Relaxed structures: Cu2GeS3

A uniaxial stress strained Cu2GeS3 along [001]. Positive strain is tensile. The atoms and the rest of the lattice relaxed, so that the only stress is the imposed one.

Cu2GeS3 (Cc), relaxed in r2SCAN+D3(BJ):
{"group": "Cc", "cell": {"a": 6.386, "b": 11.149, "c": 6.403, "beta": 109.04}, "sites": [["Cu", "4a", 0.4955, 0.2473, 0], ["Cu", "4a", 0.4989, 0.4152, 0.4995], ["Ge", "4a", 0.4793, 0.0875, 0.4806], ["S", "4a", 0.1146, 0.0846, 0.3752], ["S", "4a", 0.1191, 0.2525, 0.8735], ["S", "4a", 0.1202, 0.4177, 0.3665]]}

Cu2GeS3 (Cc), relaxed in HISS:
{"group": "Cc", "cell": {"a": 6.436, "b": 11.296, "c": 6.409, "beta": 108.4}, "sites": [["Cu", "4a", 0.0046, 0.2517, 0.4993], ["Cu", "4a", 0.4989, 0.4127, 0.5006], ["Ge", "4a", 0.0226, 0.4143, 0.0203], ["S", "4a", 0.3777, 0.4164, 0.1206], ["S", "4a", 0.3826, 0.2415, 0.6226], ["S", "4a", 0.386, 0.0781, 0.1414]]}

Cu2GeS3 (Cc), -0.8% uniaxial strain along [001], relaxed in r2SCAN:
{"group": "Cc", "cell": {"a": 6.418, "b": 11.246, "c": 6.392, "beta": 108.65}, "sites": [["Cu", "4a", 0.0012, 0.0848, 0.0016], ["Cu", "4a", 0.0053, 0.2524, 0.5009], ["Ge", "4a", 0.0209, 0.4124, 0.0193], ["S", "4a", 0.3798, 0.0821, 0.1329], ["S", "4a", 0.3809, 0.2471, 0.626], ["S", "4a", 0.3843, 0.4154, 0.124]]}

Cu2GeS3 (Cc), -0.8% uniaxial strain along [001], relaxed in PBEsol:
{"group": "Cc", "cell": {"a": 6.379, "b": 11.156, "c": 6.366, "beta": 108.83}, "sites": [["Cu", "4a", 0.0003, 0.0838, 0.0008], ["Cu", "4a", 0.0062, 0.2531, 0.5012], ["Ge", "4a", 0.0204, 0.4117, 0.0189], ["S", "4a", 0.3769, 0.0835, 0.1299], ["S", "4a", 0.38, 0.2499, 0.6282], ["S", "4a", 0.3886, 0.4147, 0.1258]]}

Cu2GeS3 (Cc), -0.8% uniaxial strain along [001], relaxed in r2SCAN+D3(BJ):
{"group": "Cc", "cell": {"a": 6.381, "b": 11.184, "c": 6.352, "beta": 108.64}, "sites": [["Cu", "4a", 0.0016, 0.0848, 0.0016], ["Cu", "4a", 0.005, 0.2529, 0.501], ["Ge", "4a", 0.021, 0.4123, 0.0194], ["S", "4a", 0.3794, 0.082, 0.1329], ["S", "4a", 0.3804, 0.2474, 0.626], ["S", "4a", 0.3849, 0.4153, 0.1239]]}

Cu2GeS3 (Cc), -0.8% uniaxial strain along [001], relaxed in HISS:
{"group": "Cc", "cell": {"a": 6.432, "b": 11.33, "c": 6.359, "beta": 108.01}, "sites": [["Cu", "4a", 0.0054, 0.2518, 0.5005], ["Cu", "4a", 0.4993, 0.4127, 0.5017], ["Ge", "4a", 0.0226, 0.4141, 0.02], ["S", "4a", 0.3772, 0.4163, 0.1197], ["S", "4a", 0.3823, 0.2415, 0.6224], ["S", "4a", 0.3857, 0.0779, 0.1405]]}

Cu2GeS3 (Cc), +0.8% uniaxial strain along [001], relaxed in r2SCAN:
{"group": "Cc", "cell": {"a": 6.427, "b": 11.178, "c": 6.495, "beta": 109.43}, "sites": [["Cu", "4a", 0.0003, 0.0846, 0.9997], ["Cu", "4a", 0.0043, 0.252, 0.4989], ["Ge", "4a", 0.0203, 0.4127, 0.0193], ["S", "4a", 0.3805, 0.0826, 0.134], ["S", "4a", 0.3819, 0.2473, 0.627], ["S", "4a", 0.385, 0.4156, 0.1259]]}

Cu2GeS3 (Cc), +0.8% uniaxial strain along [001], relaxed in PBEsol:
{"group": "Cc", "cell": {"a": 6.388, "b": 11.088, "c": 6.469, "beta": 109.63}, "sites": [["Cu", "4a", 0.0054, 0.2525, 0.4995], ["Cu", "4a", 0.4993, 0.4162, 0.4988], ["Ge", "4a", 0.0197, 0.4121, 0.0187], ["S", "4a", 0.3775, 0.0842, 0.1308], ["S", "4a", 0.3811, 0.2501, 0.6294], ["S", "4a", 0.3894, 0.415, 0.1276]]}

Cu2GeS3 (Cc), +0.8% uniaxial strain along [001], relaxed in r2SCAN+D3(BJ):
{"group": "Cc", "cell": {"a": 6.391, "b": 11.115, "c": 6.454, "beta": 109.44}, "sites": [["Cu", "4a", 0.0006, 0.0847, 0.9995], ["Cu", "4a", 0.004, 0.2525, 0.4991], ["Ge", "4a", 0.0204, 0.4127, 0.0193], ["S", "4a", 0.3801, 0.0826, 0.1341], ["S", "4a", 0.3815, 0.2476, 0.627], ["S", "4a", 0.3858, 0.4155, 0.1258]]}

Cu2GeS3 (Cc), +0.8% uniaxial strain along [001], relaxed in HISS:
{"group": "Cc", "cell": {"a": 6.441, "b": 11.262, "c": 6.461, "beta": 108.8}, "sites": [["Cu", "4a", 0.0015, 0.0872, 0.0004], ["Cu", "4a", 0.4961, 0.2485, 0.0019], ["Ge", "4a", 0.4776, 0.0855, 0.4795], ["S", "4a", 0.1136, 0.4217, 0.3576], ["S", "4a", 0.117, 0.2584, 0.8772], ["S", "4a", 0.1218, 0.0834, 0.3785]]}

Cu2GeS3 (Cc), +1.6% uniaxial strain along [001], relaxed in r2SCAN:
{"group": "Cc", "cell": {"a": 6.432, "b": 11.145, "c": 6.547, "beta": 109.8}, "sites": [["Cu", "4a", 0.0041, 0.2519, 0.4983], ["Cu", "4a", 0.4998, 0.4156, 0.4984], ["Ge", "4a", 0.0199, 0.4129, 0.0193], ["S", "4a", 0.3806, 0.0828, 0.1346], ["S", "4a", 0.3826, 0.2475, 0.6277], ["S", "4a", 0.3853, 0.4156, 0.1265]]}

Cu2GeS3 (Cc), +1.6% uniaxial strain along [001], relaxed in PBEsol:
{"group": "Cc", "cell": {"a": 6.393, "b": 11.055, "c": 6.52, "beta": 110.02}, "sites": [["Cu", "4a", 0.0011, 0.0837, 0.002], ["Cu", "4a", 0.495, 0.2478, 0.0014], ["Ge", "4a", 0.4808, 0.0878, 0.4815], ["S", "4a", 0.1103, 0.0848, 0.3715], ["S", "4a", 0.1183, 0.2498, 0.8701], ["S", "4a", 0.1221, 0.4155, 0.3687]]}

Cu2GeS3 (Cc), +1.6% uniaxial strain along [001], relaxed in r2SCAN+D3(BJ):
{"group": "Cc", "cell": {"a": 6.396, "b": 11.082, "c": 6.506, "beta": 109.82}, "sites": [["Cu", "4a", 0.0001, 0.0846, 0.9985], ["Cu", "4a", 0.0036, 0.2522, 0.4981], ["Ge", "4a", 0.0201, 0.4129, 0.0194], ["S", "4a", 0.3805, 0.0829, 0.1346], ["S", "4a", 0.382, 0.2477, 0.6275], ["S", "4a", 0.3861, 0.4156, 0.1267]]}

Cu2GeS3 (Cc), +1.6% uniaxial strain along [001], relaxed in HISS:
{"group": "Cc", "cell": {"a": 6.446, "b": 11.228, "c": 6.512, "beta": 109.18}, "sites": [["Cu", "4a", 0.0034, 0.2514, 0.4969], ["Cu", "4a", 0.498, 0.413, 0.4984], ["Ge", "4a", 0.0223, 0.4147, 0.0208], ["S", "4a", 0.3786, 0.4166, 0.1223], ["S", "4a", 0.3834, 0.2418, 0.623], ["S", "4a", 0.3867, 0.0785, 0.1434]]}

Cu2GeS3 (Cc), +1.6% uniaxial strain along [001], other dimensions held, relaxed in r2SCAN:
{"group": "Cc", "cell": {"a": 6.434, "b": 11.211, "c": 6.547, "beta": 109.33}, "sites": [["Cu", "4a", 0.0041, 0.2517, 0.498], ["Cu", "4a", 0.4997, 0.4155, 0.4989], ["Ge", "4a", 0.0201, 0.4128, 0.0193], ["S", "4a", 0.3811, 0.0827, 0.1347], ["S", "4a", 0.3824, 0.2472, 0.6275], ["S", "4a", 0.3851, 0.4156, 0.1264]]}

Cu2GeS3 (Cc), +1.6% uniaxial strain along [001], other dimensions held, relaxed in PBEsol:
{"group": "Cc", "cell": {"a": 6.394, "b": 11.121, "c": 6.52, "beta": 109.51}, "sites": [["Cu", "4a", 0.0052, 0.2522, 0.4986], ["Cu", "4a", 0.4988, 0.4163, 0.4981], ["Ge", "4a", 0.0193, 0.4121, 0.0185], ["S", "4a", 0.378, 0.0843, 0.1313], ["S", "4a", 0.3816, 0.2501, 0.63], ["S", "4a", 0.3895, 0.4151, 0.1282]]}

Cu2GeS3 (Cc), +1.6% uniaxial strain along [001], other dimensions held, relaxed in r2SCAN+D3(BJ):
{"group": "Cc", "cell": {"a": 6.397, "b": 11.149, "c": 6.506, "beta": 109.33}, "sites": [["Cu", "4a", 0.0038, 0.2521, 0.4981], ["Cu", "4a", 0.5, 0.4154, 0.4987], ["Ge", "4a", 0.0202, 0.4128, 0.0193], ["S", "4a", 0.3807, 0.0827, 0.1348], ["S", "4a", 0.382, 0.2475, 0.6276], ["S", "4a", 0.3858, 0.4156, 0.1263]]}

Cu2GeS3 (Cc), +1.6% uniaxial strain along [001], other dimensions held, relaxed in HISS:
{"group": "Cc", "cell": {"a": 6.447, "b": 11.294, "c": 6.512, "beta": 108.68}, "sites": [["Cu", "4a", 0.0036, 0.2511, 0.4966], ["Cu", "4a", 0.4971, 0.4127, 0.4983], ["Ge", "4a", 0.0226, 0.4148, 0.0209], ["S", "4a", 0.3783, 0.4166, 0.1218], ["S", "4a", 0.3835, 0.2413, 0.623], ["S", "4a", 0.3874, 0.0783, 0.1442]]}
